Relaxed structures: Ba3MnGe2O8

One point defect at a time was put into Ba3MnGe2O8: O vacancy (2-fold site); Mn-on-Ge antisite; Ba vacancy (23-fold site). The perfect cell has 28 atoms. Its lattice was held, and the atoms relaxed.

Ba3MnGe2O8 (P-3m1), spin-polarized, relaxed in r2SCAN (VASP):
{"group": "P-3m1", "cell": {"a": 5.778, "c": 7.424}, "sites": [["Ba", "1a", 0, 0, 0], ["Ba", "2d", "1/3", "2/3", 0.6571], ["Ge", "2d", "1/3", "2/3", 0.2208], ["Mn", "1b", 0, 0, 0.5], ["O", "2d", "1/3", "2/3", 0.9888], ["O", "6i", 0.1701, 0.3403, 0.3162]]}

Ba3MnGe2O8 (P-3m1), spin-polarized, relaxed in PBEsol (Quantum ESPRESSO):
{"group": "P-3m1", "cell": {"a": 5.742, "c": 7.402}, "sites": [["Ba", "1a", 0, 0, 0], ["Ba", "2d", "1/3", "2/3", 0.3453], ["Ge", "2d", "1/3", "2/3", 0.78], ["Mn", "1b", 0, 0, 0.5], ["O", "2d", "1/3", "2/3", 0.0132], ["O", "6i", 0.1687, 0.3374, 0.6833]]}

A neutral O vacancy (2-fold site) in Ba3MnGe2O8 (P-3m1), 28-atom cell, spin-polarized, relaxed in r2SCAN (VASP):
27
Lattice="5.7781 0 0 -2.889 5.0039 0 0 0 14.8475" pbc="T T T"
Ge 2.889 1.668 1.636
O 1.469 0.848 2.315
O 4.309 0.848 2.315
O 2.889 3.308 2.315
Ba 0 3.336 2.54
Mn 0 0 3.707
Ba 2.889 1.668 4.894
O 0 1.72 5.019
O -1.4 4.144 5.019
O 1.4 4.144 5.019
Ge 0 3.336 5.778
O 2.889 1.668 7.333
Ba 0 0 7.496
O 0 3.336 7.498
Ge 2.889 1.668 9.061
O 1.472 0.85 9.762
O 4.306 0.85 9.762
O 2.889 3.304 9.762
Ba 0 3.336 10.072
Mn 0 0 11.193
Ba 2.889 1.668 12.277
O 0 1.719 12.512
O -1.4 4.144 12.512
O 1.4 4.144 12.512
Ge 0 3.336 13.433
Ba 0 0 14.67
O 2.889 1.668 14.761

A neutral O vacancy (2-fold site) in Ba3MnGe2O8 (P-3m1), 28-atom cell, spin-polarized, relaxed in PBEsol (Quantum ESPRESSO):
27
Lattice="5.7419 0 0 -2.871 4.9727 0 0 0 14.804" pbc="T T T"
Ge 2.871 1.658 1.626
O 1.447 0.835 2.311
O 4.295 0.835 2.311
O 2.871 3.302 2.311
Ba 0 3.315 2.548
Mn 0 0 3.698
Ba 2.871 1.658 4.861
O 0 1.695 4.998
O -1.403 4.125 4.998
O 1.403 4.125 4.998
Ge 0 3.315 5.768
O 2.871 1.658 7.299
Ba 0 0 7.482
O 0 3.315 7.492
Ge 2.871 1.658 9.031
O 1.451 0.838 9.741
O 4.291 0.838 9.741
O 2.871 3.297 9.741
Ba 0 3.315 10.058
Mn 0 0 11.167
Ba 2.871 1.658 12.224
O 0 1.694 12.47
O -1.404 4.126 12.47
O 1.404 4.126 12.47
Ge 0 3.315 13.4
Ba 0 0 14.628
O 2.871 1.658 14.703

A neutral Mn-on-Ge antisite in Ba3MnGe2O8 (P-3m1), 28-atom cell, spin-polarized, relaxed in r2SCAN (VASP):
28
Lattice="5.7781 0 0 -2.889 5.0039 0 0 0 14.8475" pbc="T T T"
Ba 0 0 0.016
O 0 3.336 0.09
Ge 2.889 1.668 1.679
O 1.466 0.846 2.378
O 4.312 0.846 2.378
O 2.889 3.311 2.378
Ba 0 3.336 2.564
Mn 0 0 3.761
Ba 2.889 1.668 4.893
O 0 1.645 4.965
O -1.465 4.182 4.965
O 1.465 4.182 4.965
Mn 0 3.336 5.753
Ba 0 0 7.407
O 2.889 1.668 7.352
O 0 3.336 7.502
Ge 2.889 1.668 9.074
O 1.473 0.851 9.777
O 4.305 0.851 9.777
O 2.889 3.303 9.777
Ba 0 3.336 9.971
Mn 0 0 11.14
Ba 2.889 1.668 12.326
O 0 1.701 12.511
O -1.416 4.153 12.511
O 1.416 4.153 12.511
Ge 0 3.336 13.216
O 2.889 1.668 14.804

A neutral Mn-on-Ge antisite in Ba3MnGe2O8 (P-3m1), 28-atom cell, spin-polarized, relaxed in PBEsol (Quantum ESPRESSO):
28
Lattice="5.7419 0 0 -2.871 4.9727 0 0 0 14.804" pbc="T T T"
Ba 0 0 0.019
O 0 3.315 0.104
Ge 2.871 1.658 1.672
O 1.444 0.834 2.378
O 4.298 0.834 2.378
O 2.871 3.305 2.378
Ba 0 3.315 2.578
Mn 0 0 3.758
O 0 1.632 4.945
Ba 2.871 1.658 4.864
O -1.458 4.157 4.945
O 1.458 4.157 4.945
Mn 0 3.315 5.743
O 2.871 1.658 7.317
Ba 0 0 7.379
O 0 3.315 7.48
Ge 2.871 1.658 9.042
O 1.451 0.838 9.751
O 4.291 0.838 9.751
O 2.871 3.297 9.751
Ba 0 3.315 9.953
Mn 0 0 11.108
Ba 2.871 1.658 12.274
O 0 1.676 12.47
O -1.419 4.135 12.47
O 1.419 4.135 12.47
Ge 0 3.315 13.183
O 2.871 1.658 14.75

A neutral Ba vacancy (23-fold site) in Ba3MnGe2O8 (P-3m1), 28-atom cell, spin-polarized, relaxed in r2SCAN (VASP) (doubtful: the cell's symmetry or starting geometry may have kept it from a lower structure):
27
Lattice="5.7781 0 0 -2.889 5.0039 0 0 0 14.8475" pbc="T T T"
O 2.889 1.668 0.147
Ba 0 0 0.328
Ge 2.889 1.668 1.872
O 1.44 0.831 2.56
O 4.339 0.831 2.56
O 2.889 3.342 2.56
Mn 0 0 3.645
Ba 2.889 1.668 4.906
O 0 1.611 5.011
O -1.494 4.199 5.011
O 1.494 4.199 5.011
Ge 0 3.336 5.495
O 0 3.336 7.249
Ba 0 0 7.313
O 2.889 1.668 7.43
Ge 2.889 1.668 9.146
O 1.457 0.841 9.822
O 4.322 0.841 9.822
Ba 0 3.336 9.807
O 2.889 3.322 9.822
Mn 0 0 11.129
O 0 1.698 12.308
O -1.418 4.155 12.308
O 1.418 4.155 12.308
Ba 2.889 1.668 12.474
Ge 0 3.336 13.072
O 0 3.336 14.764

A neutral Ba vacancy (23-fold site) in Ba3MnGe2O8 (P-3m1), 28-atom cell, spin-polarized, relaxed in PBEsol (Quantum ESPRESSO) (doubtful: the cell's symmetry or starting geometry may have kept it from a lower structure):
27
Lattice="5.7419 0 0 -2.871 4.9727 0 0 0 14.804" pbc="T T T"
O 2.871 1.658 0.128
Ba 0 0 0.348
Ge 2.871 1.658 1.857
O 1.42 0.82 2.556
O 4.322 0.82 2.556
O 2.871 3.333 2.556
Mn 0 0 3.637
Ba 2.871 1.658 4.878
O 0 1.588 5.002
O -1.496 4.179 5.002
O 1.496 4.179 5.002
Ge 0 3.315 5.495
Ba 0 0 7.283
O 0 3.315 7.252
O 2.871 1.658 7.4
Ge 2.871 1.658 9.118
O 1.435 0.828 9.806
O 4.307 0.828 9.806
Ba 0 3.315 9.788
O 2.871 3.316 9.806
Mn 0 0 11.095
O 0 1.673 12.251
O -1.422 4.136 12.251
O 1.422 4.136 12.251
Ba 2.871 1.658 12.417
Ge 0 3.315 13.032
O 0 3.315 14.724
